Relaxed structures from a DFT study of Si on Ga's site in GaN (P63mc)

They can include metastable forms, forms that only their symmetry keeps from distorting, and reference structures, such as a clean host or a free molecule. Many lattices were held, and may come from another functional.

A supercell with the defect (35 Ga, 36 N and 1 Si atoms, charge +1), relaxed in r2SCAN:
72
Lattice="9.567 0 0 4.7835 8.2853 0 0 0 10.3854" pbc="T T T"
Si 9.57 1.844 0.001
Ga 3.189 1.861 0.008
Ga 6.383 1.861 0.008
Ga 4.786 4.605 0.003
Ga 7.961 4.595 0.008
Ga 11.178 4.595 0.008
Ga 6.365 7.361 0.008
Ga 9.57 7.367 0.012
Ga 12.775 7.36 0.008
N 9.564 1.839 1.788
N 3.187 1.841 1.953
N 6.375 1.84 1.953
N 4.781 4.6 1.958
N 7.968 4.6 1.953
N 11.161 4.6 1.953
N 6.374 7.361 1.953
N 9.564 7.362 1.963
N 12.755 7.361 1.953
Ga 1.599 0.914 2.572
Ga 4.781 0.917 2.604
Ga 7.962 0.914 2.572
Ga 3.189 3.682 2.606
Ga 6.373 3.682 2.606
Ga 9.564 3.689 2.573
Ga 4.781 6.438 2.606
Ga 7.971 6.442 2.604
Ga 11.158 6.442 2.604
N 1.589 0.928 4.524
N 7.984 0.928 4.524
N 9.57 3.675 4.524
N 4.786 0.925 4.559
N 3.19 3.683 4.559
N 6.383 3.683 4.559
N 4.786 6.448 4.559
N 7.973 6.445 4.559
N 11.166 6.445 4.559
Ga 3.186 1.842 5.192
Ga 6.386 1.842 5.192
Ga 9.57 1.844 5.177
Ga 4.786 4.605 5.193
Ga 7.979 4.602 5.192
Ga 11.16 4.602 5.192
Ga 6.38 7.372 5.191
Ga 9.57 7.367 5.194
Ga 12.76 7.372 5.191
N 9.564 1.839 7.13
N 4.781 4.6 7.149
N 3.176 1.832 7.161
N 6.385 1.832 7.161
N 7.98 4.595 7.161
N 11.148 4.595 7.161
N 6.376 7.374 7.161
N 9.564 7.362 7.15
N 12.753 7.374 7.161
Ga 1.575 0.928 7.786
Ga 4.781 0.915 7.784
Ga 7.986 0.928 7.786
Ga 3.188 3.681 7.783
Ga 6.374 3.681 7.783
Ga 9.564 3.661 7.786
Ga 4.781 6.44 7.783
Ga 7.973 6.444 7.784
Ga 11.156 6.444 7.784
N 4.786 0.924 9.747
N 3.192 3.685 9.74
N 6.38 3.685 9.74
N 4.786 6.446 9.74
N 7.975 6.446 9.747
N 11.165 6.446 9.747
N 1.465 0.999 9.798
N 8.107 0.999 9.798
N 9.57 3.532 9.798

A supercell with the defect (95 Ga, 96 N and 1 Si atoms, charge +1), relaxed in r2SCAN:
192
Lattice="12.756 0 0 6.378 11.047 0 0 0 15.5782" pbc="T T T"
Ga 6.379 1.842 -0.001
Si 12.756 1.841 0.001
Ga 3.182 1.859 0.008
Ga 9.575 1.859 0.008
Ga 4.789 4.606 0.001
Ga 7.969 4.606 0
Ga 11.152 4.589 0.008
Ga 14.362 4.588 0.008
Ga 6.379 7.36 0.001
Ga 9.567 7.365 -0.001
Ga 12.757 7.365 0.005
Ga 15.946 7.365 -0.001
Ga 7.955 10.125 0.008
Ga 11.162 10.127 0.005
Ga 14.352 10.127 0.005
Ga 17.559 10.125 0.008
N 12.755 1.841 1.788
N 3.186 1.842 1.953
N 6.377 1.84 1.953
N 9.569 1.842 1.953
N 4.783 4.602 1.954
N 7.972 4.602 1.954
N 11.16 4.599 1.953
N 14.35 4.599 1.953
N 6.377 7.363 1.954
N 9.567 7.364 1.953
N 12.755 7.364 1.957
N 15.944 7.364 1.953
N 7.969 10.127 1.953
N 11.161 10.126 1.957
N 14.35 10.126 1.957
N 17.542 10.127 1.953
Ga 1.6 0.916 2.576
Ga 4.786 0.918 2.598
Ga 7.969 0.918 2.598
Ga 11.154 0.916 2.576
Ga 3.194 3.685 2.602
Ga 6.377 3.682 2.599
Ga 9.561 3.685 2.602
Ga 12.755 3.689 2.576
Ga 4.783 6.443 2.599
Ga 7.972 6.443 2.599
Ga 11.161 6.447 2.599
Ga 14.35 6.447 2.599
Ga 6.378 9.198 2.602
Ga 9.57 9.203 2.599
Ga 12.756 9.205 2.601
Ga 15.941 9.203 2.599
N 1.584 0.927 4.524
N 11.173 0.927 4.525
N 12.757 3.67 4.525
N 4.783 0.921 4.551
N 7.975 0.921 4.551
N 3.19 3.683 4.551
N 6.379 3.683 4.553
N 9.567 3.683 4.551
N 4.784 6.445 4.553
N 7.974 6.445 4.553
N 11.163 6.443 4.551
N 14.351 6.443 4.551
N 6.379 9.206 4.551
N 9.567 9.208 4.551
N 12.757 9.206 4.555
N 15.947 9.208 4.551
Ga 3.187 1.842 5.187
Ga 6.379 1.842 5.195
Ga 9.57 1.842 5.187
Ga 12.757 1.842 5.196
Ga 4.785 4.604 5.196
Ga 7.972 4.604 5.196
Ga 11.163 4.602 5.187
Ga 14.35 4.601 5.187
Ga 6.379 7.364 5.197
Ga 9.568 7.365 5.195
Ga 12.757 7.365 5.196
Ga 15.946 7.365 5.195
Ga 7.972 10.129 5.187
Ga 11.162 10.127 5.196
Ga 14.352 10.127 5.196
Ga 17.542 10.129 5.187
N 3.186 1.839 7.143
N 9.569 1.84 7.143
N 12.755 1.841 7.147
N 11.163 4.601 7.144
N 14.348 4.601 7.143
N 7.971 10.129 7.144
N 17.539 10.129 7.144
N 6.377 1.84 7.151
N 4.781 4.601 7.152
N 7.973 4.601 7.152
N 6.377 7.366 7.152
N 9.567 7.365 7.151
N 12.755 7.363 7.151
N 15.944 7.365 7.151
N 11.16 10.126 7.151
N 14.351 10.126 7.151
Ga 1.595 0.919 7.788
Ga 4.781 0.921 7.789
Ga 7.973 0.921 7.789
Ga 11.159 0.919 7.788
Ga 3.186 3.68 7.789
Ga 6.377 3.681 7.79
Ga 9.569 3.681 7.789
Ga 12.755 3.684 7.788
Ga 4.782 6.444 7.79
Ga 7.972 6.444 7.79
Ga 11.161 6.442 7.789
Ga 14.35 6.442 7.789
Ga 6.377 9.208 7.789
Ga 9.565 9.206 7.79
Ga 12.755 9.205 7.789
Ga 15.946 9.206 7.79
N 1.596 0.921 9.746
N 4.782 0.923 9.75
N 7.976 0.923 9.75
N 11.161 0.921 9.746
N 6.379 3.682 9.747
N 12.757 3.684 9.746
N 4.784 6.445 9.747
N 7.974 6.445 9.747
N 11.162 6.442 9.75
N 14.351 6.442 9.75
N 9.565 9.208 9.75
N 12.757 9.207 9.747
N 15.949 9.208 9.75
N 3.186 3.681 9.751
N 9.571 3.681 9.751
N 6.379 9.21 9.751
Ga 3.187 1.84 10.389
Ga 6.379 1.842 10.385
Ga 9.57 1.84 10.389
Ga 12.757 1.842 10.367
Ga 4.784 4.604 10.382
Ga 7.973 4.604 10.382
Ga 11.164 4.602 10.389
Ga 14.349 4.602 10.389
Ga 6.379 7.365 10.382
Ga 9.568 7.365 10.385
Ga 12.757 7.366 10.383
Ga 15.946 7.365 10.385
Ga 7.973 10.13 10.389
Ga 11.162 10.127 10.383
Ga 14.351 10.127 10.383
Ga 17.54 10.13 10.389
N 6.377 1.839 12.346
N 12.755 1.84 12.327
N 4.781 4.602 12.341
N 7.973 4.602 12.341
N 6.377 7.365 12.341
N 9.568 7.365 12.346
N 12.755 7.364 12.343
N 15.942 7.365 12.346
N 11.161 10.126 12.343
N 14.35 10.126 12.343
N 3.177 1.836 12.359
N 9.577 1.836 12.36
N 11.17 4.595 12.359
N 14.34 4.595 12.359
N 7.97 10.137 12.359
N 17.54 10.137 12.36
Ga 1.577 0.93 12.978
Ga 4.782 0.917 12.98
Ga 7.972 0.917 12.98
Ga 11.177 0.93 12.978
Ga 3.192 3.684 12.979
Ga 6.377 3.682 12.978
Ga 9.562 3.684 12.979
Ga 12.755 3.662 12.978
Ga 4.783 6.444 12.978
Ga 7.972 6.444 12.978
Ga 11.163 6.445 12.98
Ga 14.347 6.445 12.98
Ga 6.377 9.201 12.979
Ga 9.568 9.207 12.98
Ga 12.755 9.205 12.979
Ga 15.942 9.207 12.98
N 4.762 0.923 14.94
N 7.995 0.923 14.94
N 3.189 3.683 14.936
N 6.379 3.681 14.936
N 9.568 3.683 14.936
N 4.783 6.445 14.936
N 7.975 6.445 14.936
N 11.172 6.425 14.94
N 14.341 6.425 14.94
N 6.379 9.206 14.936
N 9.555 9.225 14.94
N 12.757 9.206 14.938
N 15.958 9.225 14.94
N 1.459 1.001 14.991
N 11.298 1 14.992
N 12.757 3.524 14.991

A supercell with the defect (35 Ga, 36 N and 1 Si atoms, charge +1), relaxed in HSE06 with r2SCAN's correction to the forces for the k-mesh:
72
Lattice="9.5511 0 0 4.7755 8.2715 0 0 0 10.3603" pbc="T T T"
Si 9.554 1.841 -0.001
Ga 3.184 1.859 0.008
Ga 6.372 1.859 0.008
Ga 4.778 4.597 0.003
Ga 7.947 4.587 0.008
Ga 11.16 4.587 0.008
Ga 6.353 7.347 0.009
Ga 12.754 7.347 0.008
Ga 9.553 7.355 0.011
N 9.549 1.836 1.786
N 3.182 1.838 1.949
N 6.364 1.837 1.949
N 7.955 4.592 1.949
N 11.142 4.592 1.949
N 6.363 7.349 1.949
N 12.734 7.348 1.949
N 4.773 4.593 1.955
N 9.548 7.35 1.959
Ga 1.598 0.912 2.565
Ga 4.773 0.915 2.597
Ga 7.949 0.912 2.565
Ga 3.184 3.676 2.599
Ga 6.362 3.676 2.599
Ga 9.549 3.684 2.565
Ga 4.773 6.428 2.599
Ga 7.958 6.432 2.597
Ga 11.139 6.432 2.597
N 1.587 0.926 4.514
N 4.778 0.924 4.549
N 7.97 0.926 4.514
N 3.185 3.678 4.549
N 6.372 3.677 4.549
N 9.554 3.669 4.514
N 4.778 6.438 4.549
N 7.96 6.435 4.549
N 11.148 6.435 4.548
Ga 3.181 1.839 5.178
Ga 6.374 1.839 5.178
Ga 9.554 1.84 5.162
Ga 4.778 4.597 5.181
Ga 7.965 4.594 5.178
Ga 11.142 4.594 5.178
Ga 6.369 7.36 5.178
Ga 9.553 7.355 5.181
Ga 12.738 7.36 5.178
N 3.171 1.83 7.145
N 6.375 1.83 7.145
N 9.548 1.836 7.112
N 4.773 4.593 7.133
N 7.967 4.587 7.145
N 11.13 4.587 7.145
N 9.548 7.35 7.135
N 6.365 7.362 7.145
N 12.732 7.362 7.145
Ga 1.573 0.927 7.763
Ga 4.773 0.913 7.765
Ga 7.974 0.927 7.763
Ga 3.183 3.675 7.764
Ga 6.364 3.675 7.764
Ga 9.549 3.655 7.763
Ga 4.773 6.43 7.764
Ga 7.96 6.433 7.765
Ga 11.137 6.433 7.765
N 4.778 0.922 9.725
N 3.187 3.679 9.718
N 6.369 3.679 9.718
N 4.778 6.435 9.718
N 7.961 6.435 9.725
N 11.146 6.435 9.725
N 1.464 0.997 9.774
N 8.093 0.997 9.774
N 9.554 3.528 9.774

A supercell with the defect (35 Ga, 36 N and 1 Si atoms, charge +1), relaxed in PBEsol with r2SCAN's correction to the forces for the k-mesh:
72
Lattice="9.5416 0 0 4.7708 8.2633 0 0 0 10.3637" pbc="T T T"
Ga 3.182 1.856 0.009
Ga 6.365 1.856 0.009
Ga 4.773 4.593 0.004
Ga 7.94 4.584 0.009
Ga 11.149 4.584 0.009
Ga 6.349 7.34 0.009
Ga 9.544 7.348 0.012
Ga 12.74 7.34 0.009
N 9.539 1.833 1.791
N 3.178 1.835 1.949
N 6.358 1.835 1.949
N 7.946 4.588 1.949
N 11.131 4.588 1.949
N 6.357 7.341 1.949
N 12.721 7.341 1.949
N 4.768 4.588 1.954
N 9.539 7.342 1.958
Ga 1.595 0.911 2.569
Ga 4.768 0.914 2.599
Ga 7.941 0.911 2.569
Ga 3.18 3.672 2.601
Ga 6.355 3.672 2.601
Ga 9.539 3.679 2.569
Ga 4.768 6.421 2.601
Ga 7.95 6.425 2.599
Ga 11.128 6.425 2.599
N 1.585 0.925 4.516
N 4.774 0.923 4.549
N 7.963 0.925 4.516
N 3.182 3.674 4.549
N 6.366 3.674 4.549
N 9.545 3.666 4.516
N 4.774 6.432 4.549
N 7.953 6.428 4.549
N 11.137 6.428 4.549
Ga 3.178 1.837 5.181
Ga 6.369 1.837 5.181
Ga 9.544 1.839 5.167
Ga 4.773 4.593 5.183
Ga 7.958 4.59 5.181
Ga 11.131 4.59 5.181
Ga 9.544 7.348 5.184
Ga 6.363 7.353 5.181
Ga 12.726 7.353 5.181
N 3.168 1.828 7.146
N 6.367 1.828 7.146
N 9.539 1.833 7.115
N 4.768 4.588 7.133
N 7.958 4.583 7.146
N 11.119 4.583 7.145
N 9.539 7.342 7.135
N 6.359 7.353 7.145
N 12.719 7.353 7.145
Ga 1.572 0.924 7.768
Ga 4.768 0.912 7.768
Ga 7.964 0.925 7.768
Ga 3.179 3.671 7.767
Ga 6.357 3.671 7.767
Ga 9.539 3.652 7.768
Ga 4.768 6.423 7.767
Ga 7.952 6.426 7.768
Ga 11.126 6.426 7.768
N 4.774 0.921 9.727
N 3.184 3.676 9.719
N 6.363 3.676 9.719
N 4.774 6.429 9.719
N 7.954 6.43 9.726
N 11.135 6.429 9.727
N 1.469 0.993 9.774
N 8.079 0.993 9.774
N 9.545 3.531 9.774
Si 9.545 1.839 10.363
